Relaxed structures: Zn4SSe3

A uniaxial stress strained Zn4SSe3 along [001]. Positive strain is tensile. The atoms and the rest of the lattice relaxed, so that the only stress is the imposed one.

Zn4SSe3 (I-42m), relaxed in r2SCAN+rVV10+SOC (our DFT code):
{"group": "I-42m", "cell": {"a": 5.572, "c": 11.138}, "sites": [["S", "2a", 0, 0, 0], ["Se", "2b", 0, 0, 0.5], ["Se", "4d", 0, 0.5, 0.25], ["Zn", "8i", 0.2416, 0.2416, 0.1217]]}

Zn4SSe3 (I-42m), relaxed in LDA (SIESTA):
{"group": "I-42m", "cell": {"a": 5.558, "c": 11.106}, "sites": [["S", "2a", 0, 0, 0], ["Se", "2b", 0, 0, 0.5], ["Se", "4d", 0, 0.5, 0.25], ["Zn", "8i", 0.2409, 0.2409, 0.1215]]}

Zn4SSe3 (I-42m), -1% uniaxial strain along [001], relaxed in r2SCAN (our DFT code):
{"group": "I-42m", "cell": {"a": 5.617, "c": 11.075}, "sites": [["S", "2a", 0, 0, 0], ["Se", "2b", 0, 0, 0.5], ["Se", "4d", 0, 0.5, 0.25], ["Zn", "8i", 0.2417, 0.2417, 0.1217]]}

Zn4SSe3 (I-42m), -1% uniaxial strain along [001], relaxed in PBEsol (our DFT code):
{"group": "I-42m", "cell": {"a": 5.585, "c": 11.011}, "sites": [["S", "2a", 0, 0, 0], ["Se", "2b", 0, 0, 0.5], ["Se", "4d", 0, 0.5, 0.25], ["Zn", "8i", 0.2415, 0.2415, 0.1216]]}

Zn4SSe3 (I-42m), -1% uniaxial strain along [001], relaxed in r2SCAN+rVV10+SOC (our DFT code):
{"group": "I-42m", "cell": {"a": 5.593, "c": 11.027}, "sites": [["S", "2a", 0, 0, 0], ["Se", "2b", 0, 0, 0.5], ["Se", "4d", 0, 0.5, 0.25], ["Zn", "8i", 0.2417, 0.2417, 0.1217]]}

Zn4SSe3 (I-42m), -1% uniaxial strain along [001], relaxed in LDA (SIESTA):
{"group": "I-42m", "cell": {"a": 5.579, "c": 10.995}, "sites": [["S", "2a", 0, 0, 0], ["Se", "2b", 0, 0, 0.5], ["Se", "4d", 0, 0.5, 0.25], ["Zn", "8i", 0.241, 0.241, 0.1215]]}

Zn4SSe3 (I-42m), +1% uniaxial strain along [001], relaxed in r2SCAN (our DFT code):
{"group": "I-42m", "cell": {"a": 5.576, "c": 11.299}, "sites": [["S", "2a", 0, 0, 0], ["Se", "2b", 0, 0, 0.5], ["Se", "4d", 0, 0.5, 0.25], ["Zn", "8i", 0.2417, 0.2417, 0.1218]]}

Zn4SSe3 (I-42m), +1% uniaxial strain along [001], relaxed in PBEsol (our DFT code):
{"group": "I-42m", "cell": {"a": 5.543, "c": 11.233}, "sites": [["S", "2a", 0, 0, 0], ["Se", "2b", 0, 0, 0.5], ["Se", "4d", 0, 0.5, 0.25], ["Zn", "8i", 0.2414, 0.2414, 0.1217]]}

Zn4SSe3 (I-42m), +1% uniaxial strain along [001], relaxed in r2SCAN+rVV10+SOC (our DFT code):
{"group": "I-42m", "cell": {"a": 5.551, "c": 11.25}, "sites": [["S", "2a", 0, 0, 0], ["Se", "2b", 0, 0, 0.5], ["Se", "4d", 0, 0.5, 0.25], ["Zn", "8i", 0.2416, 0.2416, 0.1218]]}

Zn4SSe3 (I-42m), +1% uniaxial strain along [001], relaxed in LDA (SIESTA):
{"group": "I-42m", "cell": {"a": 5.537, "c": 11.217}, "sites": [["S", "2a", 0, 0, 0], ["Se", "2b", 0, 0, 0.5], ["Se", "4d", 0, 0.5, 0.25], ["Zn", "8i", 0.2409, 0.2409, 0.1215]]}

Zn4SSe3 (I-42m), +2% uniaxial strain along [001], relaxed in r2SCAN (our DFT code):
{"group": "I-42m", "cell": {"a": 5.556, "c": 11.411}, "sites": [["S", "2a", 0, 0, 0], ["Se", "2b", 0, 0, 0.5], ["Se", "4d", 0, 0.5, 0.25], ["Zn", "8i", 0.2416, 0.2416, 0.1218]]}

Zn4SSe3 (I-42m), +2% uniaxial strain along [001], relaxed in PBEsol (our DFT code):
{"group": "I-42m", "cell": {"a": 5.523, "c": 11.344}, "sites": [["S", "2a", 0, 0, 0], ["Se", "2b", 0, 0, 0.5], ["Se", "4d", 0, 0.5, 0.25], ["Zn", "8i", 0.2414, 0.2414, 0.1217]]}

Zn4SSe3 (I-42m), +2% uniaxial strain along [001], relaxed in r2SCAN+rVV10+SOC (our DFT code):
{"group": "I-42m", "cell": {"a": 5.531, "c": 11.361}, "sites": [["S", "2a", 0, 0, 0], ["Se", "2b", 0, 0, 0.5], ["Se", "4d", 0, 0.5, 0.25], ["Zn", "8i", 0.2416, 0.2416, 0.1218]]}

Zn4SSe3 (I-42m), +2% uniaxial strain along [001], relaxed in LDA (SIESTA):
{"group": "I-42m", "cell": {"a": 5.516, "c": 11.328}, "sites": [["S", "2a", 0, 0, 0], ["Se", "2b", 0, 0, 0.5], ["Se", "4d", 0, 0.5, 0.25], ["Zn", "8i", 0.2409, 0.2409, 0.1216]]}

Zn4SSe3 (I-42m), +2% uniaxial strain along [001], other dimensions held, relaxed in r2SCAN (our DFT code):
{"group": "I-42m", "cell": {"a": 5.596, "c": 11.411}, "sites": [["S", "2a", 0, 0, 0], ["Se", "2b", 0, 0, 0.5], ["Se", "4d", 0, 0.5, 0.25], ["Zn", "8i", 0.2417, 0.2417, 0.1219]]}

Zn4SSe3 (I-42m), +2% uniaxial strain along [001], other dimensions held, relaxed in PBEsol (our DFT code):
{"group": "I-42m", "cell": {"a": 5.564, "c": 11.344}, "sites": [["S", "2a", 0, 0, 0], ["Se", "2b", 0, 0, 0.5], ["Se", "4d", 0, 0.5, 0.25], ["Zn", "8i", 0.2415, 0.2415, 0.1218]]}

Zn4SSe3 (I-42m), +2% uniaxial strain along [001], other dimensions held, relaxed in r2SCAN+rVV10+SOC (our DFT code):
{"group": "I-42m", "cell": {"a": 5.572, "c": 11.361}, "sites": [["S", "2a", 0, 0, 0], ["Se", "2b", 0, 0, 0.5], ["Se", "4d", 0, 0.5, 0.25], ["Zn", "8i", 0.2416, 0.2416, 0.1218]]}

Zn4SSe3 (I-42m), +2% uniaxial strain along [001], other dimensions held, relaxed in LDA (SIESTA):
{"group": "I-42m", "cell": {"a": 5.558, "c": 11.328}, "sites": [["S", "2a", 0, 0, 0], ["Se", "2b", 0, 0, 0.5], ["Se", "4d", 0, 0.5, 0.25], ["Zn", "8i", 0.2409, 0.2409, 0.1216]]}
